Computed properties of Sr5SnS6 (C2/m)

This crystal was modelled from Ba5SnS6 (C2/m) by replacing Ba by Sr.

How was it computed?
HSE06: hybrid DFT (VASP), gave the structure
r2SCAN: meta-GGA DFT (VASP), relaxed for itself
PET-MAD-S 1.6: machine-learned potential, relaxed for itself
PBE0: hybrid DFT (VASP), at the HSE06 geometry

Computing times, on virtual CPUs of a shared Intel Xeon server
Method | k-points | One run
HSE06 (VASP) | 2×2×2 | 5.4 min on 8 CPUs
r2SCAN (VASP) | 4×4×4 | 3.1 min on 6 CPUs
PBE0 (VASP) | 2×2×2 | 3.8 min on 8 CPUs
PET-MAD-S 1.6 | n/a | under 1 s on 1 CPU
One run is the wall time to compute the 12-atom cell from scratch, at fixed geometry with those k-points, plus any analysis of its bands, orbitals and charges, which differs between methods. Semilocal runs correct the energies, forces and stresses of HSE06 (VASP) and PBE0 (VASP) for a coarse k-mesh, and a single run's time leaves them out.

The formation energy's elemental references include the S8 molecule. PBE0 is a global hybrid on PBE. PBE0 typically makes a semiconductor's gap 0.5 eV too wide. The HSE06 k-mesh is coarse, which can put its gap about 0.05 eV off.

Where are the atoms?
The crystal is monoclinic (C2/m). Its primitive cell in POSCAR format:
Sr5SnS6
1.0
-6.378 -1.228 3.4708
6.378 -1.228 3.4708
0 7.3626 0.0019
S Sn Sr
6 1 5
Direct
0.2516 0.2516 0.7481
0.7484 0.7484 0.2519
0.914 0.583 0.7489
0.086 0.417 0.2511
0.417 0.086 0.2511
0.583 0.914 0.7489
0.5 0.5 0.5
0 0 0
0.6653 0.3347 0
0.3347 0.6653 0
0.833 0.1669 0.5
0.1669 0.833 0.5

Sr has 6 S at 3.00 to 3.04 Å; Sn has 6 S at 2.98 to 2.99 Å.

What is known of its stability?
At 0 K, PET-MAD-S 1.6 finds no imaginary vibration at the zone centre.

What does the calculation predict?
Property | Method and value
Band gap (eV) | HSE06 gives 2.83, r2SCAN gives 2.41, PBE0 gives 3.49
Formation energy (eV/atom) | HSE06 gives −1.968, r2SCAN gives −2.111, PET-MAD-S 1.6 gives −2.147
Volume per atom (Å³) | HSE06 gives 27.17, r2SCAN gives 27.28, PET-MAD-S 1.6 gives 27.16
Bulk modulus (GPa) | PET-MAD-S 1.6 gives 53

In HSE06 the gap is indirect; the valence edge is mainly S p and Sn s; the conduction edge is mainly Sr d.